Relaxed structures: HfV2H4

In HfV2H4, a fraction x of the Hf atoms was replaced by Ti. Every composition used one cell of 14 atoms with 2 of these sites, and the atoms and the lattice relaxed.

HfTiV4H8 (I-4), relaxed in PBE (VASP):
{"group": "I-4", "cell": {"a": 5.317, "c": 7.812}, "sites": [["H", "8g", 0.1706, 0.675, 0.935], ["H", "8g", 0.1748, 0.8072, 0.6902], ["Hf", "2b", 0, 0, 0.5], ["Ti", "2d", 0, 0.5, 0.75], ["V", "8g", 0.0011, 0.2506, 0.1262]]}

TiV2H4 (I41/a), relaxed in PBE (VASP):
{"group": "I4_1/a", "origin": 2, "cell": {"a": 5.211, "c": 7.793}, "sites": [["H", "16f", 0.1664, 0.0682, 0.9385], ["Ti", "4a", 0, 0.25, 0.125], ["V", "8d", 0, 0, 0.5]]}
